Relaxed structures: InSb

In InSb, every Sb atom was replaced by P, As or Bi. Each began in the structure of InSb, and the atoms and the lattice relaxed within its symmetry.

InSb (P42/mnm), relaxed in PBEsol (VASP):
{"group": "P4_2/mnm", "cell": {"a": 7.968, "c": 4.624}, "sites": [["In", "4f", 0.177, 0.177, 0], ["Sb", "4g", 0.1809, 0.8191, 0]]}

InSb (P42/mnm), relaxed in LDA (GPAW):
{"group": "P4_2/mnm", "cell": {"a": 7.844, "c": 4.558}, "sites": [["In", "4f", 0.177, 0.177, 0], ["Sb", "4g", 0.1812, 0.8187, 0]]}

InSb (P42/mnm), relaxed in SCAN+rVV10 (VASP):
{"group": "P4_2/mnm", "cell": {"a": 7.931, "c": 4.63}, "sites": [["In", "4f", 0.1769, 0.1769, 0], ["Sb", "4g", 0.1817, 0.8183, 0]]}

InP (P42/mnm), relaxed in PBEsol (VASP):
{"group": "P4_2/mnm", "cell": {"a": 7.175, "c": 4.165}, "sites": [["In", "4f", 0.1782, 0.1782, 0], ["P", "4g", 0.1808, 0.8192, 0]]}

InP (P42/mnm), relaxed in SCAN+rVV10 (VASP):
{"group": "P4_2/mnm", "cell": {"a": 7.154, "c": 4.174}, "sites": [["In", "4f", 0.1768, 0.1768, 0], ["P", "4g", 0.1827, 0.8173, 0]]}

InAs (P42/mnm), relaxed in PBEsol (VASP):
{"group": "P4_2/mnm", "cell": {"a": 7.436, "c": 4.317}, "sites": [["As", "4g", 0.1803, 0.8197, 0], ["In", "4f", 0.1782, 0.1782, 0]]}

InAs (P42/mnm), relaxed in SCAN+rVV10 (VASP):
{"group": "P4_2/mnm", "cell": {"a": 7.418, "c": 4.299}, "sites": [["As", "4g", 0.1795, 0.8205, 0], ["In", "4f", 0.1793, 0.1793, 0]]}

InBi (P42/mnm), relaxed in PBEsol (VASP):
{"group": "P4_2/mnm", "cell": {"a": 8.205, "c": 4.769}, "sites": [["Bi", "4g", 0.1798, 0.8202, 0], ["In", "4f", 0.178, 0.178, 0]]}

InBi (P42/mnm), relaxed in LDA (GPAW):
{"group": "P4_2/mnm", "cell": {"a": 8.08, "c": 4.699}, "sites": [["Bi", "4g", 0.1802, 0.8198, 0], ["In", "4f", 0.1779, 0.1779, 0]]}

InBi (P42/mnm), relaxed in SCAN+rVV10 (VASP):
{"group": "P4_2/mnm", "cell": {"a": 8.175, "c": 4.727}, "sites": [["Bi", "4g", 0.1809, 0.8191, 0], ["In", "4f", 0.1764, 0.1764, 0]]}

InBi (P42/mnm), held on the lattice of InSb, relaxed in PBEsol (VASP):
{"group": "P4_2/mnm", "cell": {"a": 7.968, "c": 4.624}, "sites": [["Bi", "4g", 0.1809, 0.8191, 0], ["In", "4f", 0.1777, 0.1777, 0]]}

InBi (P42/mnm), held on the lattice of InSb, relaxed in LDA (GPAW):
{"group": "P4_2/mnm", "cell": {"a": 7.844, "c": 4.558}, "sites": [["Bi", "4g", 0.1815, 0.8185, 0], ["In", "4f", 0.1774, 0.1774, 0]]}

InBi (P42/mnm), held on the lattice of InSb, relaxed in SCAN+rVV10 (VASP):
{"group": "P4_2/mnm", "cell": {"a": 7.928, "c": 4.635}, "sites": [["Bi", "4g", 0.1789, 0.8211, 0], ["In", "4f", 0.1816, 0.1816, 0]]}
